Relaxed structures: Nb3P

Hydrostatic pressure was applied to Nb3P. The atoms and the lattice relaxed at each pressure.

Nb3P (I-42m), at 5 GPa, relaxed in PBEsol:
{"group": "I-42m", "cell": {"a": 10.105, "c": 4.928}, "sites": [["Nb", "8f", 0, 0.3586, 0], ["Nb", "8i", 0.091, 0.091, 0.7592], ["Nb", "8i", 0.2032, 0.2032, 0.2614], ["P", "8g", 0, 0.2911, 0.5]]}

Nb3P (I-42m), at 10 GPa, relaxed in PBEsol:
{"group": "I-42m", "cell": {"a": 10.027, "c": 4.899}, "sites": [["Nb", "8f", 0, 0.3585, 0], ["Nb", "8i", 0.0907, 0.0907, 0.759], ["Nb", "8i", 0.2038, 0.2038, 0.26], ["P", "8g", 0, 0.291, 0.5]]}

Nb3P (I-42m), at 20 GPa, relaxed in PBEsol:
{"group": "I-42m", "cell": {"a": 9.888, "c": 4.85}, "sites": [["Nb", "8f", 0, 0.3582, 0], ["Nb", "8i", 0.0901, 0.0901, 0.7587], ["Nb", "8i", 0.2051, 0.2051, 0.2575], ["P", "8g", 0, 0.2908, 0.5]]}
